Relaxed structures: BaO

In BaO, a fraction x of the O atoms was replaced by Te. Every composition used one cell of 8 atoms with 4 of these sites, and the atoms and the lattice relaxed.

BaO (Fm-3m), relaxed in OFR2 (VASP):
{"group": "Fm-3m", "cell": {"a": 5.49}, "sites": [["Ba", "4a", 0, 0, 0], ["O", "4b", 0, 0, 0.5]]}

Ba4TeO3 (Pm-3m), unstable to distortion according to a learned potential, relaxed in OFR2 (VASP):
{"group": "Pm-3m", "cell": {"a": 6.063}, "sites": [["Ba", "1a", 0, 0, 0], ["Ba", "3c", 0, 0.5, 0.5], ["O", "3d", 0, 0, 0.5], ["Te", "1b", 0.5, 0.5, 0.5]]}

Ba2TeO (P4/mmm), relaxed in OFR2 (VASP):
{"group": "P4/mmm", "cell": {"a": 4.559, "c": 6.469}, "sites": [["Ba", "1a", 0, 0, 0], ["Ba", "1d", 0.5, 0.5, 0.5], ["O", "1c", 0.5, 0.5, 0], ["Te", "1b", 0, 0, 0.5]]}

Ba4Te3O (Pm-3m), unstable to distortion according to a learned potential, relaxed in OFR2 (VASP):
{"group": "Pm-3m", "cell": {"a": 6.736}, "sites": [["Ba", "1b", 0.5, 0.5, 0.5], ["Ba", "3d", 0, 0, 0.5], ["O", "1a", 0, 0, 0], ["Te", "3c", 0, 0.5, 0.5]]}

BaTe (Fm-3m), relaxed in OFR2 (VASP):
{"group": "Fm-3m", "cell": {"a": 6.951}, "sites": [["Ba", "4a", 0, 0, 0], ["Te", "4b", 0, 0, 0.5]]}
